Relaxed structures from a DFT study of Si on N's site in BN (F-43m)

They can include metastable forms, forms that only their symmetry keeps from distorting, and reference structures, such as a clean host or a free molecule. Many lattices were held, and may come from another functional.

A supercell with the defect (32 B, 31 N and 1 Si atoms, charge +2, net moment 3 μB), relaxed in r2SCAN:
64
Lattice="0 7.2267 0 -7.2267 0 0 0 0 7.2267" pbc="T T T"
Si -6.323 0.903 0.904
N -2.71 0.903 0.904
N -4.488 2.738 0.904
N -0.932 2.739 0.903
N -6.323 4.517 0.904
N -2.71 4.517 0.904
N -4.488 6.295 0.903
N -0.932 6.295 0.904
B -3.594 1.809 1.809
B -5.418 3.633 1.809
B -1.832 3.639 1.82
B -3.588 5.394 1.82
B -0.003 5.4 1.809
B -1.827 7.224 1.809
B -0.178 1.985 1.985
B -5.242 7.049 1.985
N -4.488 0.903 2.739
N -0.932 0.903 2.739
N -6.323 2.739 2.739
N -2.713 2.714 2.714
N -4.513 4.514 2.714
N -0.907 4.52 2.714
N -6.324 6.295 2.739
N -2.707 6.32 2.714
B -5.418 1.809 3.634
B -1.832 1.82 3.639
B -3.611 3.615 3.616
B -0.013 3.639 3.639
B -5.407 5.394 3.639
B -1.809 5.418 3.616
B -3.588 7.214 3.639
B -0.003 7.224 3.634
N -6.323 0.903 4.517
N -2.71 0.903 4.517
N -4.513 2.714 4.514
N -0.907 2.714 4.52
N -6.323 4.517 4.517
N -2.71 4.517 4.517
N -4.513 6.32 4.52
N -0.907 6.32 4.514
B -3.588 1.82 5.395
B -0.003 1.809 5.4
B -5.407 3.639 5.395
B -1.809 3.615 5.418
B -3.611 5.418 5.418
B -0.013 5.394 5.395
B -5.418 7.224 5.4
B -1.832 7.214 5.395
N -4.488 0.903 6.295
N -0.932 0.903 6.295
N -6.324 2.738 6.295
N -2.707 2.714 6.32
N -4.513 4.52 6.32
N -0.907 4.514 6.32
N -6.323 6.295 6.295
N -2.713 6.32 6.32
B -5.242 1.984 7.049
B -0.178 7.049 7.049
B -1.827 1.809 7.224
B -3.588 3.639 7.214
B -0.003 3.633 7.224
B -5.418 5.4 7.224
B -1.832 5.394 7.214
B -3.594 7.224 7.224

A supercell with the defect (108 B, 107 N and 1 Si atoms, charge +2, net moment 3 μB), relaxed in r2SCAN:
216
Lattice="0 10.84 0 -10.84 0 0 0 0 10.84" pbc="T T T"
Si -9.937 0.903 0.904
N -6.318 0.903 0.903
N -2.715 0.903 0.903
N -8.098 2.742 0.901
N -4.517 2.712 0.903
N -0.937 2.743 0.905
N -9.937 4.522 0.903
N -6.312 4.528 0.902
N -2.721 4.528 0.904
N -8.128 6.323 0.903
N -4.517 6.323 0.903
N -0.906 6.323 0.903
N -9.937 8.125 0.903
N -6.312 8.119 0.904
N -2.721 8.119 0.902
N -8.097 9.903 0.905
N -4.517 9.934 0.903
N -0.936 9.904 0.901
B -7.195 1.809 1.81
B -3.623 1.811 1.811
B -9.031 3.645 1.81
B -5.414 3.619 1.808
B -1.847 3.654 1.824
B -7.221 5.426 1.808
B -3.621 5.428 1.811
B -0.004 5.429 1.811
B -9.029 7.217 1.811
B -5.412 7.219 1.811
B -1.813 7.221 1.808
B -7.186 8.993 1.824
B -3.619 9.027 1.808
B -0.003 9.002 1.809
B -5.411 10.836 1.811
B -1.838 10.837 1.809
B -0.179 1.987 1.986
B -8.853 10.661 1.986
N -8.097 0.901 2.743
N -4.517 0.903 2.712
N -0.936 0.906 2.743
N -9.939 2.743 2.743
N -6.32 2.711 2.711
N -2.721 2.718 2.718
N -8.129 4.52 2.711
N -4.519 4.52 2.712
N -0.911 4.528 2.718
N -9.937 6.323 2.712
N -6.32 6.321 2.712
N -2.713 6.325 2.712
N -8.122 8.119 2.718
N -4.515 8.127 2.712
N -0.905 8.126 2.711
N -9.934 9.904 2.743
N -6.312 9.929 2.718
N -2.714 9.936 2.711
B -9.03 1.81 3.645
B -5.414 1.809 3.619
B -7.223 3.617 3.616
B -3.624 3.623 3.623
B -9.031 5.426 3.619
B -5.419 5.421 3.617
B -1.816 5.431 3.623
B -7.217 7.216 3.623
B -3.614 7.226 3.617
B -0.002 7.221 3.619
B -5.409 9.024 3.623
B -1.81 9.03 3.616
B -3.619 10.838 3.619
B -0.003 10.837 3.645
B -1.847 1.824 3.654
B -0.018 3.654 3.654
B -9.016 8.993 3.654
B -7.186 10.822 3.654
N -9.937 0.903 4.522
N -6.312 0.903 4.528
N -2.721 0.904 4.528
N -8.129 2.711 4.521
N -4.519 2.712 4.52
N -0.911 2.718 4.528
N -9.937 4.528 4.528
N -6.324 4.516 4.517
N -2.714 4.52 4.52
N -8.128 6.321 4.52
N -4.517 6.323 4.518
N -0.906 6.325 4.52
N -9.936 8.119 4.528
N -6.32 8.126 4.52
N -2.71 8.13 4.517
N -8.122 9.929 4.528
N -4.515 9.934 4.52
N -0.905 9.935 4.52
B -7.221 1.809 5.426
B -3.621 1.81 5.428
B -0.004 1.811 5.429
B -9.031 3.619 5.426
B -5.419 3.617 5.421
B -1.816 3.623 5.43
B -7.223 5.421 5.421
B -3.616 5.423 5.423
B -0.004 5.428 5.428
B -9.03 7.219 5.428
B -5.417 7.224 5.423
B -1.811 7.226 5.421
B -7.217 9.024 5.43
B -3.614 9.029 5.421
B -0.002 9.027 5.426
B -9.029 10.836 5.429
B -5.412 10.836 5.428
B -1.813 10.838 5.426
N -8.128 0.903 6.323
N -4.517 0.904 6.323
N -0.906 0.903 6.323
N -9.937 2.712 6.323
N -6.32 2.712 6.322
N -2.713 2.712 6.325
N -8.128 4.52 6.322
N -4.517 4.518 6.323
N -0.906 4.52 6.325
N -9.936 6.323 6.323
N -6.322 6.323 6.323
N -2.711 6.323 6.323
N -8.128 8.127 6.325
N -4.517 8.129 6.323
N -0.906 8.127 6.321
N -9.937 9.934 6.323
N -6.32 9.934 6.325
N -2.713 9.934 6.321
B -9.029 1.811 7.217
B -5.412 1.81 7.219
B -1.812 1.809 7.221
B -7.217 3.623 7.216
B -3.614 3.617 7.226
B -0.002 3.619 7.221
B -9.03 5.428 7.219
B -5.417 5.423 7.224
B -1.811 5.421 7.226
B -7.223 7.226 7.226
B -3.616 7.224 7.224
B -0.004 7.219 7.219
B -9.031 9.028 7.221
B -5.419 9.029 7.226
B -1.816 9.024 7.216
B -7.221 10.838 7.221
B -3.621 10.836 7.219
B -0.004 10.836 7.217
N -9.937 0.903 8.125
N -6.312 0.904 8.119
N -2.721 0.903 8.119
N -8.123 2.717 8.119
N -4.515 2.712 8.127
N -0.905 2.711 8.126
N -9.936 4.528 8.119
N -6.32 4.52 8.126
N -2.71 4.516 8.13
N -8.128 6.325 8.127
N -4.517 6.323 8.129
N -0.906 6.321 8.127
N -9.937 8.119 8.119
N -6.324 8.13 8.13
N -2.714 8.126 8.126
N -8.129 9.936 8.126
N -4.519 9.934 8.127
N -0.911 9.929 8.119
B -7.186 1.824 8.993
B -3.619 1.809 9.027
B -0.003 1.809 9.002
B -5.41 3.623 9.024
B -1.81 3.617 9.03
B -9.016 3.654 8.993
B -7.217 5.43 9.024
B -3.614 5.421 9.03
B -0.002 5.426 9.027
B -9.031 7.221 9.027
B -5.419 7.226 9.03
B -1.816 7.216 9.024
B -7.223 9.03 9.03
B -3.624 9.024 9.024
B -0.018 8.993 8.993
B -9.031 10.837 9.002
B -5.414 10.838 9.027
B -1.847 10.822 8.993
N -8.098 0.905 9.905
N -4.517 0.903 9.935
N -0.937 0.901 9.903
N -9.935 2.742 9.905
N -6.312 2.718 9.929
N -2.714 2.711 9.935
N -8.122 4.528 9.929
N -4.515 4.52 9.934
N -0.905 4.52 9.935
N -9.937 6.323 9.935
N -6.32 6.325 9.934
N -2.713 6.321 9.934
N -8.129 8.126 9.935
N -4.519 8.127 9.934
N -0.911 8.119 9.929
N -9.939 9.903 9.903
N -6.32 9.935 9.935
N -2.721 9.929 9.929
B -8.852 1.988 10.659
B -0.179 10.661 10.66
B -5.411 1.811 10.836
B -1.838 1.81 10.837
B -3.619 3.619 10.838
B -0.003 3.645 10.837
B -7.186 3.654 10.823
B -9.029 5.429 10.836
B -5.412 5.428 10.836
B -1.812 5.426 10.838
B -7.221 7.221 10.838
B -3.621 7.219 10.836
B -0.004 7.217 10.836
B -9.03 9.002 10.837
B -5.414 9.028 10.838
B -1.847 8.993 10.823
B -7.195 10.837 10.837
B -3.623 10.836 10.836

A supercell with the defect (32 B, 31 N and 1 Si atoms, charge +2, net moment 3 μB), relaxed in HSE06 with r2SCAN's correction to the forces for the k-mesh:
64
Lattice="0 7.1949 0 -7.1949 0 0 0 0 7.1949" pbc="T T T"
Si -6.296 0.899 0.9
N -2.699 0.898 0.9
N -4.469 2.726 0.901
N -0.928 2.725 0.9
N -6.296 4.496 0.9
N -2.699 4.496 0.901
N -4.47 6.267 0.9
N -0.929 6.266 0.901
B -3.577 1.802 1.8
B -5.393 3.618 1.8
B -1.823 3.624 1.81
B -3.571 5.372 1.81
B -0.001 5.378 1.8
B -1.817 7.193 1.8
B -0.182 1.982 1.981
B -5.212 7.013 1.981
N -4.47 0.899 2.727
N -0.929 0.898 2.728
N -6.296 2.725 2.727
N -2.702 2.701 2.703
N -4.494 4.493 2.703
N -0.904 4.499 2.703
N -6.297 6.266 2.728
N -2.696 6.291 2.703
B -5.393 1.802 3.615
B -1.823 1.812 3.622
B -3.594 3.601 3.599
B -0.011 3.624 3.622
B -5.383 5.371 3.622
B -1.8 5.395 3.599
B -3.571 7.184 3.622
B -0.001 7.193 3.616
N -6.296 0.898 4.498
N -2.699 0.898 4.498
N -4.494 2.701 4.495
N -0.904 2.701 4.501
N -6.297 4.496 4.498
N -2.699 4.496 4.498
N -4.494 6.291 4.501
N -0.904 6.291 4.495
B -3.571 1.812 5.37
B -0.001 1.802 5.376
B -5.383 3.624 5.37
B -1.8 3.601 5.393
B -3.594 5.395 5.393
B -0.011 5.372 5.37
B -5.393 7.194 5.376
B -1.823 7.184 5.37
N -4.469 0.898 6.268
N -0.928 0.899 6.269
N -6.297 2.726 6.268
N -2.696 2.701 6.293
N -4.494 4.499 6.293
N -0.904 4.493 6.293
N -6.296 6.267 6.269
N -2.702 6.291 6.293
B -5.213 1.982 7.011
B -0.182 7.013 7.011
B -1.817 1.802 7.192
B -3.571 3.624 7.181
B -0.001 3.618 7.192
B -5.393 5.378 7.192
B -1.823 5.372 7.181
B -3.577 7.194 7.192

A supercell with the defect (32 B, 31 N and 1 Si atoms, charge +2, net moment 3 μB), relaxed in PBEsol with r2SCAN's correction to the forces for the k-mesh:
64
Lattice="0 7.2134 0 -7.2134 0 0 0 0 7.2134" pbc="T T T"
Si -6.313 0.9 0.903
N -2.706 0.901 0.903
N -4.481 2.733 0.905
N -0.932 2.733 0.901
N -6.313 4.507 0.903
N -2.706 4.507 0.902
N -4.48 6.282 0.901
N -0.931 6.282 0.905
B -3.587 1.807 1.805
B -5.407 3.627 1.805
B -1.828 3.633 1.815
B -3.58 5.386 1.815
B -0.001 5.392 1.805
B -1.821 7.212 1.805
B -0.181 1.986 1.984
B -5.227 7.033 1.984
N -4.48 0.902 2.735
N -0.931 0.899 2.735
N -6.311 2.733 2.735
N -2.708 2.708 2.71
N -4.506 4.505 2.71
N -0.906 4.51 2.71
N -6.315 6.282 2.735
N -2.703 6.307 2.71
B -5.407 1.807 3.625
B -1.828 1.818 3.631
B -3.604 3.61 3.608
B -0.012 3.633 3.631
B -5.396 5.386 3.631
B -1.805 5.409 3.608
B -3.58 7.201 3.631
B -0.001 7.212 3.625
N -6.313 0.901 4.509
N -2.706 0.901 4.509
N -4.506 2.708 4.507
N -0.906 2.708 4.512
N -6.312 4.507 4.509
N -2.706 4.507 4.509
N -4.506 6.307 4.512
N -0.906 6.307 4.507
B -3.58 1.818 5.384
B -0.001 1.807 5.39
B -5.396 3.633 5.384
B -1.804 3.61 5.407
B -3.604 5.409 5.407
B -0.012 5.386 5.384
B -5.407 7.212 5.39
B -1.828 7.201 5.384
N -4.481 0.899 6.284
N -0.932 0.902 6.284
N -6.315 2.733 6.284
N -2.704 2.708 6.309
N -4.506 4.51 6.309
N -0.906 4.505 6.309
N -6.311 6.282 6.284
N -2.708 6.307 6.309
B -5.228 1.985 7.032
B -0.181 7.033 7.03
B -1.821 1.807 7.21
B -3.58 3.633 7.199
B -0.001 3.627 7.21
B -5.407 5.392 7.21
B -1.827 5.386 7.199
B -3.587 7.212 7.21
